Trigonal NiOsAl2 from first principles

This crystal was derived from OsAl (Pm-3m) by making a 2 + 2 superlattice of Os and Ni (111) planes.

Method
r2SCAN: meta-GGA DFT, gave the structure
PBEsol: plane-wave DFT, relaxed for itself

Computing times, on virtual CPUs of a shared Intel Xeon server
Method | k-points | One run
r2SCAN | 10×10×10 | 2.3 min on 1 CPU
PBEsol | 10×10×10 | 82 s on 1 CPU
r2SCAN+SOC | 10×10×10 | 4.5 min on 2 CPUs
PBEsol+DMFT (w2dynamics) | 10×10×10 | not given
One run is the wall time to compute the 8-atom cell from scratch, at fixed geometry with those k-points, plus any analysis of its bands, orbitals and charges, which differs between methods. DMFT's k-points and times are for primitive cells, which can have fewer atoms, and one run covers its bands and all the iterations of its loop.

The properties listed below are for a state with no moment on Ni. The resistivity is only the part that phonons cause in a perfect, ordered crystal, by the Boltzmann equation with harmonic phonons and no thermal expansion. In tests, half of 74 compounds measured 1.1 to 2 times r2SCAN's value, or 1.2 to 2.1 times PBEsol's, in part from their defects. A quarter measured more, carbides often several times as much, and a few about a third less than was computed. Spin-orbit coupling is left out, and can matter with Os: in tests with Ta, W, Re, Ir and Pt, leaving it out put the resistivity 4 to 36% low. The mean over directions is the inverse of the mean conductivity, and is near a polycrystal's value.

Properties
Formation energy (eV/atom): r2SCAN gives −0.582, PBEsol gives −0.523
Volume per atom (Å³): r2SCAN gives 12.72, PBEsol gives 12.68
Resistivity from phonons at 300 K (mean over directions), in μΩ cm: r2SCAN gives 11.37, PBEsol gives 12.52
Bulk modulus (GPa): PBEsol gives 206

It has no band gap in r2SCAN, and the states at the Fermi level are mainly Ni d, Os d and Al p. Dynamical mean-field theory (PBEsol+DMFT in w2dynamics; U = 8.5 eV and J = 0.93 eV on Ni d) describes the paramagnet at 600 K. Such results depend on U and J. The paramagnet is a Fermi liquid. It has a mass enhancement of 1.1 and no large unscreened d moment.

Stability
At 0 K, r2SCAN finds no imaginary vibration in a supercell of 512 atoms.

Structure
The crystal is trigonal (R-3m). Its primitive cell in fractional coordinates:
a, b, c = 4.169, 4.169, 7.176 Å; α, β, γ = 73.12°, 90°, 60°
Al 0.625 0.75 0.875
Al 0.8766 0.2469 0.6297
Al 0.125 0.75 0.375
Al 0.3734 0.2531 0.1203
Ni 0 0 0
Ni 0.25 0.5 0.75
Os 0.5024 0.9953 0.5071
Os 0.7476 0.5047 0.2429